Relaxed structures: In6AlAs2Sb5

One point defect at a time was put into In6AlAs2Sb5: In vacancy (site 3 of 6); In vacancy (site 4 of 6). The perfect cell has 42 atoms. Its lattice was held, and the atoms relaxed.

In6AlAs2Sb5 (Cm), relaxed in r2SCAN:
{"group": "Cm", "cell": {"a": 7.814, "b": 4.512, "c": 25.872, "beta": 95.78}, "sites": [["Al", "2a", 0.1405, 0, 0.4216], ["As", "2a", 0.1088, 0, 0.3261], ["As", "2a", 0.4645, 0.5, 0.8936], ["In", "2a", 0.0711, 0.5, 0.7131], ["In", "2a", 0.2152, 0.5, 0.1457], ["In", "2a", 0.2877, 0, 0.8633], ["In", "2a", 0.3545, 0.5, 0.5635], ["In", "2a", 0.4319, 0, 0.2956], ["In", "2a", 0.4988, 0.5, 0.9963], ["Sb", "2a", 0.0345, 0.5, 0.6035], ["Sb", "2a", 0.1788, 0.5, 0.0361], ["Sb", "2a", 0.2511, 0, 0.7529], ["Sb", "2a", 0.3177, 0.5, 0.4535], ["Sb", "2a", 0.3951, 0, 0.1853]]}

In6AlAs2Sb5 (Cm), relaxed in PBEsol:
{"group": "Cm", "cell": {"a": 7.779, "b": 4.491, "c": 25.727, "beta": 95.78}, "sites": [["Al", "2a", 0.1405, 0, 0.4219], ["As", "2a", 0.1087, 0, 0.326], ["As", "2a", 0.4643, 0.5, 0.8933], ["In", "2a", 0.0712, 0.5, 0.7131], ["In", "2a", 0.2152, 0.5, 0.1457], ["In", "2a", 0.2876, 0, 0.8633], ["In", "2a", 0.3545, 0.5, 0.5636], ["In", "2a", 0.4319, 0, 0.2957], ["In", "2a", 0.4988, 0.5, 0.9962], ["Sb", "2a", 0.0345, 0.5, 0.6035], ["Sb", "2a", 0.1788, 0.5, 0.0361], ["Sb", "2a", 0.2511, 0, 0.7528], ["Sb", "2a", 0.3177, 0.5, 0.4535], ["Sb", "2a", 0.3951, 0, 0.1854]]}

In6AlAs2Sb5 (Cm), relaxed in r2SCAN+D4:
{"group": "Cm", "cell": {"a": 7.785, "b": 4.495, "c": 25.78, "beta": 95.78}, "sites": [["Al", "2a", 0.3595, 0.5, 0.5784], ["As", "2a", 0.0355, 0, 0.1065], ["As", "2a", 0.3913, 0.5, 0.6739], ["In", "2a", 0.0013, 0, 0.0038], ["In", "2a", 0.0681, 0.5, 0.7044], ["In", "2a", 0.1456, 0, 0.4366], ["In", "2a", 0.2123, 0.5, 0.1367], ["In", "2a", 0.2848, 0, 0.8543], ["In", "2a", 0.4289, 0, 0.2869], ["Sb", "2a", 0.1049, 0.5, 0.8146], ["Sb", "2a", 0.1822, 0, 0.5466], ["Sb", "2a", 0.2489, 0.5, 0.2471], ["Sb", "2a", 0.3212, 0, 0.9639], ["Sb", "2a", 0.4655, 0, 0.3965]]}

A neutral In vacancy (site 3 of 6) in In6AlAs2Sb5 (Cm), 42-atom cell, spin-polarized, relaxed in r2SCAN:
41
Lattice="0 7.8143 0 6.7674 3.9071 0 -2.2558 -1.3024 -25.7408" pbc="T T T"
Sb 2.257 3.908 -24.882
Sb 0.001 0.001 -24.84
Sb 4.513 7.815 -24.84
In 0 0.001 -22.013
In 2.258 3.908 -22.047
In 4.512 7.814 -22.013
Sb 2.257 1.31 -20.974
Sb 0.007 5.207 -20.974
Sb 4.506 5.206 -20.97
In 2.256 1.305 -18.114
In 0.003 5.208 -18.114
In 4.509 5.208 -18.108
As 0.001 2.605 -17.305
As 2.253 6.515 -17.305
As 4.513 10.415 -17.305
Al -0.003 2.603 -14.826
Al 2.254 6.512 -14.826
Al 4.511 10.417 -14.826
Sb -0.007 0.002 -13.996
Sb 2.259 3.909 -14
Sb 4.51 7.808 -13.996
In -0.1 0.053 -11.13
In 2.345 3.959 -11.135
In 4.508 7.701 -11.13
Sb 2.252 1.3 -10.135
Sb -0.004 5.207 -10.135
Sb 4.504 5.205 -9.81
In 2.255 1.306 -7.238
In 0.002 5.207 -7.238
Sb -0.386 2.382 -6.512
Sb 4.515 3.043 -6.512
Sb 2.637 6.296 -6.512
In -0.014 2.597 -3.685
In 4.517 2.631 -3.683
In 2.281 6.503 -3.683
As 2.243 3.9 -2.825
As 0.023 7.807 -2.825
As 4.517 7.838 -2.825
In 2.243 3.9 -0.193
In 0.016 7.807 -0.194
In 4.513 7.832 -0.194

A neutral In vacancy (site 3 of 6) in In6AlAs2Sb5 (Cm), 42-atom cell, spin-polarized, relaxed in PBEsol:
41
Lattice="0 7.7789 0 6.7367 3.8894 0 -2.2456 -1.2965 -25.5961" pbc="T T T"
Sb 2.245 3.889 -24.771
Sb -0.001 -0.001 -24.716
Sb 4.49 7.778 -24.716
In 0 0.002 -21.897
In 2.249 3.891 -21.941
In 4.492 7.778 -21.897
Sb 2.247 1.307 -20.849
Sb 0.01 5.182 -20.849
Sb 4.484 5.182 -20.84
In 2.247 1.301 -17.99
In 0.005 5.185 -17.99
In 4.49 5.185 -17.977
As 0.004 2.595 -17.195
As 2.242 6.488 -17.195
As 4.494 10.366 -17.195
Al 0.001 2.594 -14.715
Al 2.243 6.485 -14.715
Al 4.492 10.368 -14.715
Sb -0.011 0.005 -13.879
Sb 2.256 3.895 -13.881
Sb 4.491 7.767 -13.879
In -0.116 0.063 -11.027
In 2.356 3.953 -11.027
In 4.488 7.647 -11.027
Sb 2.242 1.295 -10.056
Sb -0.003 5.184 -10.056
Sb 4.489 5.185 -9.621
In 2.243 1.298 -7.17
In 0 5.183 -7.17
Sb -0.457 2.329 -6.538
Sb 4.491 3.112 -6.536
Sb 2.695 6.223 -6.536
In -0.027 2.578 -3.709
In 4.494 2.629 -3.707
In 2.278 6.466 -3.707
As 2.222 3.876 -2.863
As 0.029 7.765 -2.864
As 4.494 7.811 -2.864
In 2.226 3.878 -0.234
In 0.018 7.768 -0.234
In 4.491 7.8 -0.234

A neutral In vacancy (site 3 of 6) in In6AlAs2Sb5 (Cm), 42-atom cell, spin-polarized, relaxed in r2SCAN+D4:
41
Lattice="0 7.7852 0 6.7422 3.8926 0 -2.2474 -1.2975 -25.6493" pbc="T T T"
Sb 0.002 0.001 -24.753
Sb 2.25 3.894 -24.799
Sb 4.496 7.786 -24.753
In 2.25 3.894 -21.973
In 0 0.001 -21.936
In 4.496 7.785 -21.936
Sb 2.249 1.306 -20.898
Sb 0.008 5.187 -20.898
Sb 4.489 5.187 -20.892
In 2.247 1.301 -18.049
In 0.003 5.188 -18.049
In 4.492 5.188 -18.041
As 0.001 2.596 -17.24
As 2.244 6.491 -17.239
As 4.496 10.375 -17.239
Al -0.005 2.592 -14.766
Al 2.243 6.487 -14.766
Al 4.492 10.377 -14.766
Sb -0.009 0.001 -13.94
Sb 2.249 3.894 -13.945
Sb 4.491 7.777 -13.94
In -0.115 0.051 -11.084
In 2.332 3.941 -11.09
In 4.482 7.66 -11.084
Sb 2.234 1.289 -10.096
Sb -0.014 5.183 -10.096
Sb 4.476 5.179 -9.75
In 2.248 1.3 -7.206
In 0.003 5.189 -7.206
Sb -0.396 2.366 -6.498
Sb 4.499 3.052 -6.501
Sb 2.645 6.263 -6.501
In -0.005 2.592 -3.683
In 4.508 2.628 -3.68
In 2.282 6.483 -3.68
As 2.241 3.889 -2.822
As 0.032 7.782 -2.825
As 4.508 7.815 -2.825
In 2.236 3.886 -0.198
In 0.019 7.778 -0.201
In 4.498 7.805 -0.201

A neutral In vacancy (site 4 of 6) in In6AlAs2Sb5 (Cm), 42-atom cell, spin-polarized, relaxed in r2SCAN:
41
Lattice="0 7.8143 0 6.7674 3.9071 0 -2.2558 -1.3024 -25.7408" pbc="T T T"
Sb 2.253 3.912 -24.813
Sb 0.003 7.81 -24.813
Sb 4.505 7.811 -24.809
In 2.256 3.911 -21.976
In 0.003 7.812 -21.976
In 4.508 7.812 -21.97
Sb 2.254 1.306 -20.926
Sb -0.001 5.209 -20.926
Sb 4.513 5.206 -20.926
In 2.251 1.304 -18.058
In 0.002 5.211 -18.059
In 4.511 5.205 -18.058
As -0.009 2.609 -17.267
As 2.262 6.515 -17.268
As 4.511 10.41 -17.267
Al 0.028 2.589 -14.782
Al 4.512 2.637 -14.782
Al 2.228 6.496 -14.783
Sb 4.512 7.814 -14.053
Sb 0 0 -13.944
Sb 2.256 3.907 -13.944
In 0.001 0.003 -11.051
In 2.259 3.907 -11.051
Sb -0.381 4.989 -10.344
Sb 4.511 5.661 -10.347
Sb 2.647 8.89 -10.347
In -0.026 5.195 -7.533
In 4.512 5.242 -7.535
In 2.284 9.101 -7.535
Sb 0.021 2.593 -6.444
Sb 4.512 2.629 -6.444
Sb 2.237 6.501 -6.443
In 0.012 2.597 -3.601
In 4.511 2.619 -3.601
In 2.245 6.505 -3.6
As 0 -0.001 -2.769
As 2.255 3.907 -2.769
As 4.512 7.815 -2.804
In 4.511 7.814 -0.155
In -0.002 -0.001 -0.126
In 2.254 3.906 -0.126

A neutral In vacancy (site 4 of 6) in In6AlAs2Sb5 (Cm), 42-atom cell, spin-polarized, relaxed in PBEsol:
41
Lattice="0 7.7789 0 6.7367 3.8894 0 -2.2456 -1.2965 -25.5961" pbc="T T T"
Sb 2.243 3.896 -24.679
Sb 0.004 7.774 -24.679
Sb 4.483 7.774 -24.67
In 2.247 3.894 -21.846
In 0.005 7.778 -21.846
In 4.491 7.779 -21.834
Sb 2.243 1.302 -20.779
Sb 0.004 5.188 -20.778
Sb 4.495 5.181 -20.779
In 2.242 1.302 -17.904
In 0.009 5.191 -17.903
In 4.494 5.181 -17.904
As -0.013 2.602 -17.121
As 2.264 6.493 -17.12
As 4.493 10.356 -17.121
Al -0.031 2.615 -14.625
Al 2.284 6.505 -14.62
Al 4.495 10.334 -14.625
Sb 0.003 0.002 -13.868
Sb 2.249 3.89 -13.868
Sb 4.497 7.782 -13.655
In -0.002 0 -10.991
In 2.245 3.888 -10.991
Sb -0.477 4.91 -10.378
Sb 4.487 5.733 -10.37
Sb 2.717 8.798 -10.37
In -0.037 5.165 -7.565
In 4.487 5.222 -7.561
In 2.275 9.053 -7.561
Sb 0.02 2.577 -6.465
Sb 4.488 2.619 -6.465
Sb 2.216 6.465 -6.463
In 0.013 2.585 -3.618
In 4.491 2.609 -3.618
In 2.232 6.475 -3.617
As -0.001 -0.001 -2.792
As 2.244 3.889 -2.792
As 4.492 7.779 -2.833
In 4.492 7.78 -0.183
In 2.242 3.889 -0.149
In -0.002 7.776 -0.149

A neutral In vacancy (site 4 of 6) in In6AlAs2Sb5 (Cm), 42-atom cell, spin-polarized, relaxed in r2SCAN+D4:
41
Lattice="0 7.7852 0 6.7422 3.8926 0 -2.2474 -1.2975 -25.6493" pbc="T T T"
Sb 2.247 3.899 -24.726
Sb 0.005 7.782 -24.726
Sb 4.489 7.782 -24.719
In 2.247 3.895 -21.897
In 0.002 7.783 -21.897
In 4.491 7.783 -21.889
Sb 2.244 1.301 -20.847
Sb -0.001 5.19 -20.847
Sb 4.496 5.185 -20.847
In 2.241 1.3 -17.989
In 0.002 5.191 -17.99
In 4.493 5.183 -17.989
As -0.012 2.599 -17.196
As 2.254 6.492 -17.199
As 4.493 10.368 -17.196
Al 0.019 2.581 -14.717
Al 4.492 2.619 -14.717
Al 2.223 6.473 -14.72
Sb 4.491 7.783 -13.956
Sb -0.002 -0.002 -13.891
Sb 2.245 3.891 -13.891
In 0.003 0.001 -11.01
In 2.25 3.895 -11.01
Sb -0.396 4.961 -10.32
Sb 4.497 5.655 -10.325
Sb 2.651 8.852 -10.325
In -0.025 5.175 -7.517
In 4.497 5.224 -7.52
In 2.278 9.067 -7.52
Sb 0.023 2.583 -6.43
Sb 4.496 2.621 -6.43
Sb 2.229 6.477 -6.429
In 0.014 2.588 -3.595
In 4.496 2.61 -3.595
In 2.237 6.482 -3.595
As 2.248 3.894 -2.764
As 0.001 7.785 -2.764
As 4.497 7.786 -2.802
In 4.496 7.786 -0.158
In 2.247 3.893 -0.127
In 0 7.784 -0.127
